Relaxed structures: MnFe2Pt2Ni5

The amount of Ga in MnFe2Pt2Ni5 was varied, by putting it in place of one Ni atom (site 5 of 5) in cells of 40, 20 and 10 atoms. In each cell the atoms and the lattice relaxed.

MnFe2Pt2Ni5 (P4mm), spin-polarized, relaxed in PBEsol (our DFT code):
{"group": "P4mm", "cell": {"a": 2.608, "c": 17.457}, "sites": [["Fe", "1a", 0, 0, 0.2006], ["Fe", "1a", 0, 0, 0.6035], ["Mn", "1a", 0, 0, 0.795], ["Ni", "1b", 0.5, 0.5, 0.1064], ["Ni", "1b", 0.5, 0.5, 0.2946], ["Ni", "1b", 0.5, 0.5, 0.5098], ["Ni", "1b", 0.5, 0.5, 0.6977], ["Ni", "1b", 0.5, 0.5, 0.8913], ["Pt", "1a", 0, 0, 0.4022], ["Pt", "1a", 0, 0, 0.9989]]}

MnFe2Pt2Ni5 (P4mm), spin-polarized, relaxed in LDA (VASP) (doubtful):
{"group": "P4mm", "cell": {"a": 2.544, "c": 17.419}, "sites": [["Fe", "1a", 0, 0, 0.1994], ["Fe", "1a", 0, 0, 0.6059], ["Mn", "1a", 0, 0, 0.7959], ["Ni", "1b", 0.5, 0.5, 0.1052], ["Ni", "1b", 0.5, 0.5, 0.2937], ["Ni", "1b", 0.5, 0.5, 0.5123], ["Ni", "1b", 0.5, 0.5, 0.7021], ["Ni", "1b", 0.5, 0.5, 0.8867], ["Pt", "1a", 0, 0, 0.403], ["Pt", "1a", 0, 0, 0.9958]]}

MnFe2Pt2Ni5 (P4mm), spin-polarized, relaxed in SCAN+rVV10 (VASP) (doubtful: it relaxed to a cell whose proportions differ from the given one's by over 8%):
{"group": "P4mm", "cell": {"a": 2.708, "c": 16.297}, "sites": [["Fe", "1a", 0, 0, 0.2022], ["Fe", "1a", 0, 0, 0.5992], ["Mn", "1a", 0, 0, 0.7947], ["Ni", "1b", 0.5, 0.5, 0.11], ["Ni", "1b", 0.5, 0.5, 0.2934], ["Ni", "1b", 0.5, 0.5, 0.5109], ["Ni", "1b", 0.5, 0.5, 0.6923], ["Ni", "1b", 0.5, 0.5, 0.8937], ["Pt", "1a", 0, 0, 0.0013], ["Pt", "1a", 0, 0, 0.4022]]}

Ga substituting for Ni (site 5 of 5) in MnFe2Pt2Ni5 (P4mm), 5% Ga, spin-polarized, relaxed in PBEsol (our DFT code):
{"group": "I4mm", "cell": {"a": 5.233, "c": 34.923}, "sites": [["Fe", "8c", 0.2494, 0.2494, 0.5513], ["Fe", "8c", 0.2496, 0.2496, 0.8507], ["Ga", "2a", 0, 0, 0.6986], ["Mn", "8c", 0.2484, 0.2484, 0.1465], ["Ni", "2a", 0, 0, 0.0047], ["Ni", "2a", 0, 0, 0.098], ["Ni", "2a", 0, 0, 0.1956], ["Ni", "2a", 0, 0, 0.3043], ["Ni", "2a", 0, 0, 0.3974], ["Ni", "2a", 0, 0, 0.5045], ["Ni", "2a", 0, 0, 0.5987], ["Ni", "2a", 0, 0, 0.8034], ["Ni", "2a", 0, 0, 0.8975], ["Ni", "4b", 0, 0.5, 0.0046], ["Ni", "4b", 0, 0.5, 0.098], ["Ni", "4b", 0, 0.5, 0.1953], ["Ni", "4b", 0, 0.5, 0.3039], ["Ni", "4b", 0, 0.5, 0.3975], ["Pt", "8c", 0.2484, 0.2484, 0.2502], ["Pt", "8c", 0.25, 0.25, 0.951]]}

Ga substituting for Ni (site 5 of 5) in MnFe2Pt2Ni5 (P4mm), 10% Ga, spin-polarized, relaxed in PBEsol (our DFT code):
20
Lattice="-2.6288 2.6288 0 -2.6288 -2.6288 0 2.6288 0 17.41" pbc="T T T"
Pt -2.629 0 0.033
Pt 0 0 0.033
Ni -1.314 -1.314 1.9
Ni -1.314 1.314 1.905
Fe -2.629 0 3.518
Fe 0 0 3.518
Ni -1.314 -1.314 5.137
Ni -1.314 1.314 5.141
Pt -2.629 0 6.997
Pt 0 0 6.997
Ni -1.314 -1.314 8.849
Ni -1.314 1.314 8.858
Fe -2.629 0 10.471
Fe 0 0 10.471
Ni -1.314 -1.314 12.11
Ni -1.314 1.314 12.086
Mn -2.629 0 13.773
Mn 0 0 13.773
Ni -1.314 1.314 15.501
Ga -1.314 -1.314 15.616

Ga substituting for Ni (site 5 of 5) in MnFe2Pt2Ni5 (P4mm), 20% Ga, spin-polarized, relaxed in PBEsol (our DFT code):
10
Lattice="2.6447 0 0 0 2.6447 0 0 0 17.3147" pbc="T T T"
Pt 0 0 0.041
Ni 1.322 1.322 1.917
Fe 0 0 3.514
Ni 1.322 1.322 5.115
Pt 0 0 6.962
Ni 1.322 1.322 8.804
Fe 0 0 10.413
Ni 1.322 1.322 12.023
Mn 0 0 13.681
Ga 1.322 1.322 15.445

Ga substituting for Ni (site 5 of 5) in MnFe2Pt2Ni5 (P4mm), 20% Ga, spin-polarized, relaxed in LDA (VASP):
10
Lattice="2.6103 0 0 0 2.6103 0 0 0 17.1768" pbc="T T T"
Pt 0 0 0.032
Ni 1.305 1.305 1.906
Fe 0 0 3.483
Ni 1.305 1.305 5.063
Pt 0 0 6.911
Ni 1.305 1.305 8.758
Fe 0 0 10.339
Ni 1.305 1.305 11.956
Mn 0 0 13.557
Ga 1.305 1.305 15.291
